Relaxed structures: Ca2V3O8

In Ca2V3O8, a fraction x of the V atoms was replaced by Mn. Every composition used one cell of 13 atoms with 3 of these sites, and the atoms and the lattice relaxed.

Ca2MnV2O8 (C2/m), spin-polarized, relaxed in PBEsol:
{"group": "C2/m", "cell": {"a": 11.111, "b": 5.867, "c": 4.91, "beta": 110.88}, "sites": [["Ca", "4i", 0.2298, 0.5, 0.17], ["Mn", "2a", 0, 0, 0], ["O", "4i", 0.0951, 0, 0.4016], ["O", "4i", 0.1114, 0.5, 0.4671], ["O", "8j", 0.1013, 0.2201, 0.8938], ["V", "4h", 0, 0.2748, 0.5]]}

Ca2MnV2O8 (C2/m), spin-polarized, relaxed in r2SCAN:
{"group": "C2/m", "cell": {"a": 11.112, "b": 5.986, "c": 4.883, "beta": 110.6}, "sites": [["Ca", "4i", 0.2265, 0.5, 0.1691], ["Mn", "2a", 0, 0, 0], ["O", "4i", 0.0963, 0, 0.4007], ["O", "4i", 0.1119, 0.5, 0.4831], ["O", "8j", 0.1007, 0.2177, 0.8949], ["V", "4h", 0, 0.2696, 0.5]]}

Ca2Mn2VO8 (C2), spin-polarized, relaxed in PBEsol:
{"group": "C2", "cell": {"a": 10.963, "b": 5.924, "c": 4.889, "beta": 110.2}, "sites": [["Ca", "4c", 0.2256, 0.5042, 0.1645], ["Mn", "2a", 0, 0.0077, 0], ["Mn", "2b", 0, 0.2481, 0.5], ["O", "4c", 0.0981, 0.007, 0.4028], ["O", "4c", 0.0998, 0.784, 0.8865], ["O", "4c", 0.1027, 0.4946, 0.4575], ["O", "4c", 0.1031, 0.2213, 0.8993], ["V", "2b", 0, 0.7221, 0.5]]}

Ca2Mn2VO8 (C2), spin-polarized, relaxed in r2SCAN:
{"group": "C2", "cell": {"a": 11.028, "b": 5.971, "c": 4.901, "beta": 110.32}, "sites": [["Ca", "4c", 0.2244, 0.5038, 0.165], ["Mn", "2a", 0, 0.0084, 0], ["Mn", "2b", 0, 0.2503, 0.5], ["O", "4c", 0.0982, 0.0093, 0.4015], ["O", "4c", 0.0988, 0.7843, 0.8868], ["O", "4c", 0.102, 0.2208, 0.8986], ["O", "4c", 0.1029, 0.4905, 0.4601], ["V", "2b", 0, 0.7237, 0.5]]}

Ca2Mn3O8 (C2/m), spin-polarized, not the ground state, relaxed in HSE06:
{"group": "C2/m", "cell": {"a": 11.017, "b": 5.812, "c": 4.925, "beta": 109.59}, "sites": [["Ca", "4i", 0.224, 0.5, 0.1659], ["Mn", "2a", 0, 0, 0], ["Mn", "4h", 0, 0.259, 0.5], ["O", "4i", 0.0956, 0, 0.4013], ["O", "4i", 0.1013, 0.5, 0.4573], ["O", "8j", 0.0995, 0.2218, 0.8901]]}

Ca2Mn3O8 (C2/m), spin-polarized, not the ground state, relaxed in r2SCAN:
{"group": "C2/m", "cell": {"a": 11.019, "b": 5.822, "c": 4.933, "beta": 109.62}, "sites": [["Ca", "4i", 0.2247, 0.5, 0.1663], ["Mn", "2a", 0, 0, 0], ["Mn", "4h", 0, 0.2593, 0.5], ["O", "4i", 0.0964, 0, 0.402], ["O", "4i", 0.1024, 0.5, 0.4577], ["O", "8j", 0.1, 0.2226, 0.8912]]}
